Relaxed structures: MnFeIr2Co2In2

The Mn and In atoms of MnFeIr2Co2In2 were arranged in different patterns on the sites that they share. All patterns used one cell of 16 atoms with 6 of these sites, and the atoms and the lattice relaxed.

MnFeIr2Co2In2 (P-4m2), P-4m2 order with 100% unlike pairs, spin-polarized, relaxed in r2SCAN (VASP):
{"group": "P-4m2", "cell": {"a": 4.353, "c": 6.157}, "sites": [["Co", "2g", 0, 0.5, 0.7438], ["Fe", "1c", 0.5, 0.5, 0.5], ["In", "1b", 0.5, 0.5, 0], ["In", "1d", 0, 0, 0.5], ["Ir", "2g", 0, 0.5, 0.2542], ["Mn", "1a", 0, 0, 0]]}

MnFeIr2Co2In2 (P-4m2), P-4m2 order with 100% unlike pairs, spin-polarized, relaxed in PBEsol (VASP):
{"group": "P-4m2", "cell": {"a": 4.305, "c": 6.077}, "sites": [["Co", "2g", 0, 0.5, 0.7445], ["Fe", "1c", 0.5, 0.5, 0.5], ["In", "1b", 0.5, 0.5, 0], ["In", "1d", 0, 0, 0.5], ["Ir", "2g", 0, 0.5, 0.2518], ["Mn", "1a", 0, 0, 0]]}

MnFeIr2Co2In2 (P-4m2), P-4m2 order with 67% unlike pairs, spin-polarized, relaxed in r2SCAN (VASP):
{"group": "P-4m2", "cell": {"a": 4.298, "c": 6.348}, "sites": [["Co", "2g", 0, 0.5, 0.7438], ["Fe", "1c", 0.5, 0.5, 0.5], ["In", "1a", 0, 0, 0], ["In", "1d", 0, 0, 0.5], ["Ir", "2g", 0, 0.5, 0.2551], ["Mn", "1b", 0.5, 0.5, 0]]}

MnFeIr2Co2In2 (P-4m2), P-4m2 order with 67% unlike pairs, spin-polarized, relaxed in PBEsol (VASP):
{"group": "P-4m2", "cell": {"a": 4.226, "c": 6.336}, "sites": [["Co", "2g", 0, 0.5, 0.7438], ["Fe", "1c", 0.5, 0.5, 0.5], ["In", "1a", 0, 0, 0], ["In", "1d", 0, 0, 0.5], ["Ir", "2g", 0, 0.5, 0.2526], ["Mn", "1b", 0.5, 0.5, 0]]}

MnFeIr2Co2In2 (I222), spin-polarized, relaxed in PBEsol (VASP):
{"group": "I222", "cell": {"a": 6.025, "b": 6.171, "c": 12.121}, "sites": [["Co", "8k", 0.245, 0.2729, 0.6255], ["Fe", "4j", 0, 0.5, 0.2471], ["In", "2c", 0, 0, 0.5], ["In", "2d", 0, 0.5, 0], ["In", "4i", 0, 0, 0.2553], ["Ir", "8k", 0.2469, 0.2711, 0.3767], ["Mn", "2a", 0, 0, 0], ["Mn", "2b", 0, 0.5, 0.5]]}

MnFeIr2Co2In2 (P-4m2), P-4m2 order with 33% unlike pairs, spin-polarized, relaxed in r2SCAN (VASP):
{"group": "P-4m2", "cell": {"a": 4.306, "c": 6.291}, "sites": [["Co", "2g", 0, 0.5, 0.7221], ["Fe", "1c", 0.5, 0.5, 0.5], ["In", "1a", 0, 0, 0], ["In", "1b", 0.5, 0.5, 0], ["Ir", "2g", 0, 0.5, 0.2765], ["Mn", "1d", 0, 0, 0.5]]}

MnFeIr2Co2In2 (P-4m2), P-4m2 order with 33% unlike pairs, spin-polarized, relaxed in PBEsol (VASP):
{"group": "P-4m2", "cell": {"a": 4.251, "c": 6.232}, "sites": [["Co", "2g", 0, 0.5, 0.7159], ["Fe", "1c", 0.5, 0.5, 0.5], ["In", "1a", 0, 0, 0], ["In", "1b", 0.5, 0.5, 0], ["Ir", "2g", 0, 0.5, 0.2793], ["Mn", "1d", 0, 0, 0.5]]}
